Relaxed structures: MnFe2Si

The amount of Be in MnFe2Si was varied, by putting it in place of one Fe atom in cells of 32, 16 and 8 atoms. In each cell the atoms and the lattice relaxed.

MnFe2Si (Fm-3m), spin-polarized, relaxed in AM05 (Quantum ESPRESSO):
{"group": "Fm-3m", "cell": {"a": 5.502}, "sites": [["Fe", "8c", 0.25, 0.25, 0.25], ["Mn", "4a", 0, 0, 0], ["Si", "4b", 0, 0, 0.5]]}

MnFe2Si (Fm-3m), spin-polarized, relaxed in HSE06 (our DFT code) (doubtful):
{"group": "Fm-3m", "cell": {"a": 5.832}, "sites": [["Fe", "8c", 0.25, 0.25, 0.25], ["Mn", "4a", 0, 0, 0], ["Si", "4b", 0, 0, 0.5]]}

Be substituting for Fe in MnFe2Si (Fm-3m), 6.25% Be, spin-polarized, relaxed in PBEsol (VASP):
{"group": "F-43m", "cell": {"a": 11.03}, "sites": [["Be", "4a", 0, 0, 0], ["Fe", "4b", 0, 0, 0.5], ["Fe", "4c", 0.25, 0.25, 0.25], ["Fe", "4d", 0.25, 0.25, 0.75], ["Fe", "24f", 0, 0, 0.2505], ["Fe", "24g", 0.0005, 0.25, 0.25], ["Mn", "16e", 0.1218, 0.1218, 0.1218], ["Mn", "16e", 0.1251, 0.1251, 0.6251], ["Si", "16e", 0.1256, 0.1256, 0.8744], ["Si", "16e", 0.1258, 0.1258, 0.3742]]}

Be substituting for Fe in MnFe2Si (Fm-3m), 6.25% Be, spin-polarized, relaxed in r2SCAN (our DFT code) (doubtful):
{"group": "F-43m", "cell": {"a": 11.102}, "sites": [["Be", "4a", 0, 0, 0], ["Fe", "4b", 0, 0, 0.5], ["Fe", "4c", 0.25, 0.25, 0.25], ["Fe", "4d", 0.25, 0.25, 0.75], ["Fe", "24f", 0, 0, 0.2505], ["Fe", "24g", 0.0011, 0.25, 0.25], ["Mn", "16e", 0.1211, 0.1211, 0.1211], ["Mn", "16e", 0.126, 0.126, 0.626], ["Si", "16e", 0.1259, 0.1259, 0.3741], ["Si", "16e", 0.1262, 0.1262, 0.8738]]}

Be substituting for Fe in MnFe2Si (Fm-3m), 12.5% Be, spin-polarized, relaxed in PBEsol (VASP):
{"group": "P-43m", "cell": {"a": 5.509}, "sites": [["Be", "1a", 0, 0, 0], ["Fe", "1b", 0.5, 0.5, 0.5], ["Fe", "3c", 0, 0.5, 0.5], ["Fe", "3d", 0, 0, 0.5], ["Mn", "4e", 0.2442, 0.2442, 0.7558], ["Si", "4e", 0.2525, 0.2525, 0.2525]]}

Be substituting for Fe in MnFe2Si (Fm-3m), 25% Be, spin-polarized, relaxed in PBEsol (VASP):
8
Lattice="0 -2.7861 -2.7861 0 -2.7861 2.7861 -5.3426 0 0" pbc="T T T"
Be -4.007 -1.393 -1.393
Fe -1.336 -1.393 -1.393
Mn -2.745 -2.786 0
Si -0.032 -2.786 0
Mn -5.268 0 0
Si -2.639 0 0
Fe -4.007 -1.393 1.393
Fe -1.336 -1.393 1.393

Be substituting for Fe in MnFe2Si (Fm-3m), 25% Be, spin-polarized, relaxed in AM05 (Quantum ESPRESSO):
8
Lattice="0 -2.7743 -2.7743 0 -2.7743 2.7743 -5.3341 0 0" pbc="T T T"
Be -4.001 -1.387 -1.387
Fe -1.334 -1.387 -1.387
Mn -2.741 -2.774 0
Si -0.032 -2.774 0
Mn -5.26 0 0
Si -2.635 0 0
Fe -4.001 -1.387 1.387
Fe -1.334 -1.387 1.387

Be substituting for Fe in MnFe2Si (Fm-3m), 25% Be, spin-polarized, relaxed in r2SCAN (our DFT code) (doubtful):
8
Lattice="0 -2.8251 -2.8251 0 -2.8251 2.8251 -5.4632 0 0" pbc="T T T"
Be -4.097 -1.413 -1.413
Fe -1.366 -1.413 -1.413
Mn -2.769 -2.825 0
Si -0.022 -2.825 0
Mn -5.426 0 0
Si -2.71 0 0
Fe -4.097 -1.413 1.413
Fe -1.366 -1.413 1.413
